Relaxed structures: B3NP2

One point defect at a time was put into B3NP2: P-on-B antisite (next to 2 N); B-on-P antisite; O interstitial. The perfect cell has 30 atoms. Its lattice was held, and the atoms relaxed.

A neutral P-on-B antisite (next to 2 N) in B3NP2 (Imm2), 30-atom cell, relaxed in r2SCAN (VASP) (doubtful: the result may have an error that comes from the set-up or the analysis):
30
Lattice="2.1221 -4.5177 -4.5136 -2.1221 -4.5177 4.5136 -4.2442 0 -6.0181" pbc="T T T"
B -2.333 -4.518 -7.374
P -3.098 -7.49 -5.993
B -4.113 -5.822 -5.995
B -4.113 -3.213 -5.995
P -3.098 -1.545 -5.993
N -3.199 -4.518 -5.945
B -1.94 -7.696 -4.52
P -0.979 -5.946 -4.508
B -2.326 -4.518 -4.482
P -0.979 -3.09 -4.508
B -1.94 -1.34 -4.52
P 1.759 -4.518 -4.324
P -3.199 -7.511 -3.027
B -4.136 -5.788 -3.038
N -3.208 -4.518 -3.021
B -4.136 -3.247 -3.038
P -3.199 -1.524 -3.027
B 0.131 -5.833 -2.922
B 0.131 -3.203 -2.922
N 1.014 -4.518 -2.66
B -1.99 -7.752 -1.596
B -1.99 -1.284 -1.596
P -1.07 -6.021 -1.479
B -2.347 -4.518 -1.525
P -1.07 -3.014 -1.479
N -3.212 -4.518 -0.116
B -2.419 -4.518 1.346
P -1.083 -5.981 1.495
P -1.083 -3.055 1.495
N -3.376 -4.518 2.501

A neutral P-on-B antisite (next to 2 N) in B3NP2 (Imm2), 30-atom cell, relaxed in PBEsol (VASP) (doubtful: the result may have an error that comes from the set-up or the analysis):
30
Lattice="2.1173 -4.506 -4.4877 -2.1173 -4.506 4.4877 -4.2345 0 -5.9837" pbc="T T T"
B -2.34 -4.506 -7.32
P -3.099 -7.477 -5.97
B -4.093 -5.802 -5.961
B -4.093 -3.21 -5.961
P -3.099 -1.535 -5.97
N -3.187 -4.506 -5.899
B -1.935 -7.688 -4.496
P -0.98 -5.93 -4.48
B -2.333 -4.506 -4.453
P -0.98 -3.082 -4.48
B -1.935 -1.324 -4.496
P 1.697 -4.506 -4.346
P -3.194 -7.496 -3.012
B -4.115 -5.769 -3.022
N -3.192 -4.506 -3.002
B -4.115 -3.243 -3.022
P -3.194 -1.516 -3.012
B 0.14 -5.806 -2.9
B 0.14 -3.206 -2.9
N 0.999 -4.506 -2.618
B -1.977 -7.734 -1.582
B -1.977 -1.278 -1.582
P -1.073 -6.005 -1.467
B -2.353 -4.506 -1.524
P -1.073 -3.007 -1.467
N -3.203 -4.506 -0.115
B -2.406 -4.506 1.322
P -1.077 -5.97 1.483
P -1.077 -3.042 1.483
N -3.336 -4.506 2.509

A neutral B-on-P antisite in B3NP2 (Imm2), 30-atom cell, relaxed in r2SCAN (VASP):
30
Lattice="2.1221 -4.5177 -4.5136 -2.1221 -4.5177 4.5136 -4.2442 0 -6.0181" pbc="T T T"
B -2.357 -4.52 -7.507
B -4.1 -5.823 -6.091
N -3.224 -4.532 -6.081
P -3.176 -7.543 -6.003
B -4.084 -3.236 -6.023
P -3.186 -1.479 -5.989
N 1.008 -4.521 -5.945
B -1.933 -7.618 -4.508
B -2.254 -4.624 -4.463
B 1.906 -4.501 -4.507
P -1.084 -3.049 -4.506
B -1.977 -1.292 -4.46
B -1.229 -6.034 -4.434
B 0.145 -5.823 -3.204
P -3.193 -7.555 -3.031
B -4.111 -5.816 -3.002
N -3.221 -4.515 -2.98
N 1.01 -4.525 -3.045
B -4.106 -3.214 -2.996
B 0.13 -3.211 -3.022
P -3.202 -1.478 -2.905
P -1.093 -6.016 -1.616
B -2.01 -7.739 -1.507
B -2.348 -4.513 -1.528
P -1.065 -3.026 -1.48
B -1.952 -1.296 -1.37
N -3.212 -4.499 0.021
B -2.323 -4.511 1.428
P -1.06 -5.996 1.473
P -1.054 -3.027 1.488

A neutral B-on-P antisite in B3NP2 (Imm2), 30-atom cell, relaxed in PBEsol (VASP):
30
Lattice="2.1173 -4.506 -4.4877 -2.1173 -4.506 4.4877 -4.2345 0 -5.9837" pbc="T T T"
B -2.358 -4.511 -7.474
B -4.09 -5.802 -6.055
P -3.17 -7.522 -5.967
N -3.207 -4.521 -6.029
B -4.07 -3.235 -5.982
N 1.017 -4.509 -5.932
P -3.181 -1.478 -5.95
B -1.907 -7.602 -4.485
B -1.213 -6.008 -4.464
B -2.27 -4.612 -4.483
B 1.896 -4.489 -4.481
P -1.086 -3.043 -4.486
B -1.963 -1.28 -4.429
B 0.15 -5.802 -3.191
P -3.185 -7.534 -3.021
B -4.093 -5.796 -2.986
N -3.212 -4.505 -2.969
N 1.015 -4.513 -3.027
B -4.085 -3.211 -2.98
B 0.133 -3.211 -3.003
P -3.192 -1.477 -2.882
P -1.091 -5.995 -1.615
B -1.992 -7.721 -1.504
B -2.357 -4.501 -1.511
P -1.069 -3.019 -1.469
B -1.964 -1.291 -1.311
N -3.204 -4.484 0.022
P -1.067 -5.981 1.468
B -2.347 -4.502 1.474
P -1.062 -3.021 1.485

A neutral O interstitial in B3NP2 (Imm2), 30-atom cell, relaxed in r2SCAN (VASP):
31
Lattice="2.1221 -4.5177 -4.5136 -2.1221 -4.5177 4.5136 -4.2442 0 -6.0181" pbc="T T T"
B -2.253 -4.579 -10.054
B -2.371 -4.541 -7.391
P -3.271 -7.574 -5.996
N -3.258 -4.538 -5.955
B -4.148 -3.208 -6.03
P -3.217 -1.516 -5.987
B -4.16 -5.843 -5.929
O -0.037 -5.505 -4.967
B -2.057 -7.773 -4.529
P -1.025 -3.131 -4.535
B -1.995 -1.377 -4.519
B -2.44 -4.533 -4.422
P -1.269 -6.055 -4.187
P -3.269 -7.521 -2.994
B -4.222 -5.788 -2.993
N -3.297 -4.508 -2.99
B 0.14 -3.267 -3.004
B -4.217 -3.248 -3.003
P -3.237 -1.525 -2.985
B 0.084 -5.884 -2.785
N 1.02 -4.574 -2.847
B -1.78 -1.214 -1.76
B -1.98 -7.75 -1.603
P -1.042 -3.062 -1.567
B -2.405 -4.51 -1.521
P -1.113 -6.008 -1.375
N -3.263 -4.537 -0.12
B -2.372 -4.484 1.287
P -1.12 -6 1.515
P -1.096 -3.047 1.468
N -3.239 -4.434 2.48

A neutral O interstitial in B3NP2 (Imm2), 30-atom cell, relaxed in PBEsol (VASP):
31
Lattice="2.1173 -4.506 -4.4877 -2.1173 -4.506 4.4877 -4.2345 0 -5.9837" pbc="T T T"
B -2.291 -4.577 -10.025
B -2.379 -4.527 -7.349
P -3.279 -7.562 -5.969
B -4.128 -3.207 -6
B -4.14 -5.822 -5.89
N -3.246 -4.525 -5.917
P -3.212 -1.512 -5.948
O -0.003 -5.468 -4.91
B -2.051 -7.768 -4.513
P -1.02 -3.127 -4.511
B -1.984 -1.373 -4.484
B -2.442 -4.519 -4.411
P -1.273 -6.046 -4.16
P -3.264 -7.496 -2.981
B -4.205 -5.763 -2.973
N -3.283 -4.495 -2.974
B 0.148 -3.267 -2.985
B -4.203 -3.245 -2.986
P -3.234 -1.52 -2.953
B 0.096 -5.861 -2.758
N 1.016 -4.564 -2.81
B -1.763 -1.205 -1.742
B -1.967 -7.729 -1.597
P -1.048 -3.056 -1.557
B -2.413 -4.499 -1.526
P -1.118 -5.989 -1.359
N -3.257 -4.531 -0.125
B -2.369 -4.472 1.258
P -1.123 -5.986 1.51
P -1.091 -3.037 1.454
N -3.226 -4.415 2.461
